Relaxed structures: TaW2N3

The amount of C in strained TaW2N3 was varied, by putting it in place of one N atom (next to 6 W) in cells of 30 and 12 atoms. In each cell the atoms and the lattice normal to the strained plane relaxed.

TaW2N3 (Amm2), under -1.5% of biaxial strain in the (100) plane ({0001} on the underlying hexagonal axes), relaxed in PBEsol (VASP):
{"group": "Amm2", "cell": {"a": 2.9, "b": 2.83, "c": 14.71}, "sites": [["N", "2a", 0, 0, 0.1125], ["N", "2a", 0, 0, 0.4434], ["N", "2a", 0, 0, 0.778], ["Ta", "2b", 0.5, 0, 0.0001], ["W", "2b", 0.5, 0, 0.3312], ["W", "2b", 0.5, 0, 0.6682]]}

C substituting for N (next to 6 W) in TaW2N3 (Amm2), under -1.5% of biaxial strain in the (100) plane ({0001} on the underlying hexagonal axes), 6.67% C, relaxed in PBEsol (VASP):
30
Lattice="1.0687 -5.5562 2.8904 -0.535 2.7815 5.7874 -6.9552 -2.78 -2.8937" pbc="T T T"
N -5.333 -6.789 -0.003
N -5.871 -4.013 0.001
N -3.741 -2.174 0.003
N -6.413 -1.24 0
N -1.614 -0.317 -0.002
Ta 0.533 -2.776 1.447
W -2.154 -1.854 1.446
W -4.789 -0.92 1.434
Ta 0 -0.002 1.445
W -3.717 -6.479 1.454
W -1.626 -4.633 1.457
W -4.254 -3.699 1.458
C -3.216 -4.94 2.891
N -5.881 -4.005 2.891
N -1.082 -3.082 2.894
N -3.746 -2.146 2.888
N -6.406 -1.229 2.891
N -1.629 -0.314 2.886
W -1.626 -4.634 4.325
W -4.253 -3.696 4.328
Ta 0.531 -2.777 4.339
W -2.162 -1.848 4.343
W -4.785 -0.918 4.34
Ta -0.009 0 4.34
W -2.694 0.918 4.336
N -3.209 -4.936 5.766
N -1.098 -3.09 5.785
N -3.743 -2.159 5.804
N -1.63 -0.309 5.793
Ta 0.531 -2.776 7.231

C substituting for N (next to 6 W) in TaW2N3 (Amm2), under -1.5% of biaxial strain in the (100) plane ({0001} on the underlying hexagonal axes), 16.7% C, relaxed in PBEsol (VASP):
12
Lattice="-0.5345 2.7788 -2.8836 -0.5345 2.7788 2.8836 7.4899 -0.0002 0" pbc="T T T"
W 2.167 1.858 -1.441
Ta 6.952 2.778 -1.443
W 4.264 3.701 -1.448
C 3.22 0.619 0
N 0.543 1.553 0
N 5.333 2.465 0
N 2.669 3.396 0
N 0.012 4.316 0
N 4.8 5.246 0
W 2.167 1.858 1.441
Ta 6.952 2.778 1.443
W 4.264 3.701 1.448
